Relaxed structures: ThTi2O6

In ThTi2O6, one Ti atom in 8 was replaced by Mn or Hf. All runs used one cell of 36 atoms, in which the atoms and the lattice relaxed.

ThTi2O6 (C2/c), relaxed in r2SCAN:
{"group": "C2/c", "cell": {"a": 10.823, "b": 8.594, "c": 5.199, "beta": 115.09}, "sites": [["O", "8f", 0.1368, 0.0413, 0.1525], ["O", "8f", 0.1396, 0.4109, 0.0327], ["O", "8f", 0.1406, 0.2577, 0.5317], ["Th", "4e", 0, 0.1903, 0.75], ["Ti", "8f", 0.2308, 0.4182, 0.4409]]}

ThTi2O6 (C2/c), relaxed in PBEsol:
{"group": "C2/c", "cell": {"a": 10.749, "b": 8.519, "c": 5.188, "beta": 115.02}, "sites": [["O", "8f", 0.1354, 0.0402, 0.1565], ["O", "8f", 0.1396, 0.409, 0.0292], ["O", "8f", 0.14, 0.2583, 0.5318], ["Th", "4e", 0, 0.1873, 0.75], ["Ti", "8f", 0.2304, 0.4181, 0.436]]}

Mn substituting for Ti in ThTi2O6 (C2/c), 1 in 8, spin-polarized, relaxed in r2SCAN:
36
Lattice="3.2163 -4.2832 4.6926 3.2133 4.2826 4.6941 -7.6236 4.2864 4.6777" pbc="T T T"
Ti 1.66 -0.704 2.619
O 0.045 0.355 3.056
Ti 0.397 3.605 4.434
O 1.777 -0.759 4.538
O -3.639 3.536 4.53
O 1.76 2.089 4.571
O -0.756 2.203 4.824
Ti 0.594 0.709 4.977
O -1.074 -0.351 5.4
O -6.48 3.938 5.385
Th 2.687 -2.648 5.851
Th -2.746 1.684 5.867
O 0.925 3.911 6.36
O 0.644 -2.118 6.844
Mn -0.559 4.994 6.822
O 0.677 0.726 6.887
O -4.763 2.215 6.871
O -4.763 5.061 6.866
O 3.544 -0.762 7.199
O 3.565 2.07 7.193
O -1.807 3.552 7.152
O -1.826 6.306 7.203
Ti -0.572 -0.732 7.287
O -2.169 0.325 7.733
Th 1.568 2.61 8.24
Th -3.853 6.914 8.183
O -0.146 4.691 8.646
O 5.274 0.355 8.68
Ti -1.794 3.611 9.055
O -0.452 2.094 9.22
O -2.958 2.219 9.464
O -2.996 5.045 9.521
Ti -1.613 0.705 9.646
O 2.471 0.784 9.604
O -1.246 3.936 10.989
Ti -2.867 4.974 11.445

Mn substituting for Ti in ThTi2O6 (C2/c), 1 in 8, spin-polarized, relaxed in PBEsol:
36
Lattice="3.1911 -4.2439 4.6843 3.1884 4.2448 4.6871 -7.5693 4.2483 4.6742" pbc="T T T"
Ti 1.642 -0.699 2.64
O 0.015 0.34 3.073
Ti 0.396 3.577 4.406
O 1.756 -0.768 4.548
O -3.621 3.488 4.542
O 1.751 2.067 4.564
O -0.759 2.189 4.816
Ti 0.58 0.705 4.992
O -1.095 -0.335 5.414
O -6.46 3.911 5.399
Th 2.664 -2.652 5.841
Th -2.729 1.638 5.861
O 0.945 3.889 6.327
O 0.644 -2.088 6.832
Mn -0.55 4.95 6.795
O 0.664 0.738 6.895
O -4.725 2.202 6.862
O -4.741 5.035 6.875
O -1.783 3.504 7.122
O 3.524 -0.774 7.171
O 3.528 2.044 7.185
O -1.82 6.239 7.196
Ti -0.572 -0.725 7.302
O -2.181 0.312 7.744
Th 1.553 2.62 8.228
Th -3.83 6.88 8.173
O 5.26 0.341 8.644
O -0.118 4.637 8.614
Ti -1.779 3.58 9.018
O -0.447 2.073 9.207
O -2.946 2.206 9.451
O -2.972 5.018 9.493
O 2.459 0.799 9.581
Ti -1.611 0.7 9.655
O -1.213 3.915 10.952
Ti -2.845 4.93 11.405

Hf substituting for Ti in ThTi2O6 (C2/c), 1 in 8, relaxed in r2SCAN:
36
Lattice="3.1895 -4.33 4.7366 3.1958 4.3227 4.7257 -7.6356 4.3147 4.756" pbc="T T T"
Ti 1.683 -0.703 2.651
O 0.035 0.36 3.084
Ti 0.423 3.587 4.384
O 1.728 2.076 4.538
O 1.742 -0.776 4.574
O -3.639 3.562 4.596
O -0.772 2.242 4.907
Ti 0.549 0.697 5.011
O -1.071 -0.357 5.457
O -6.475 3.957 5.477
Th 2.624 -2.699 5.917
Th -2.781 1.611 5.939
O 0.985 3.948 6.346
Hf -0.758 5.002 6.797
O 0.639 0.794 6.938
O 0.634 -2.057 6.956
O -4.789 2.213 6.969
O -4.747 5.061 6.977
O 3.528 -0.782 7.228
O 3.54 2.101 7.223
O -1.988 3.454 7.335
O -1.936 6.531 7.285
Ti -0.546 -0.667 7.41
O -2.157 0.407 7.853
Th 1.543 2.667 8.265
Th -3.9 7.009 8.323
O 5.247 0.343 8.733
O -0.178 4.634 8.784
Ti -1.815 3.555 9.258
O -0.463 2.071 9.362
O 2.419 0.755 9.488
O -2.986 2.197 9.713
O -2.991 5.067 9.651
Ti -1.642 0.684 9.789
O -1.274 3.954 11.151
Ti -2.915 5.037 11.561
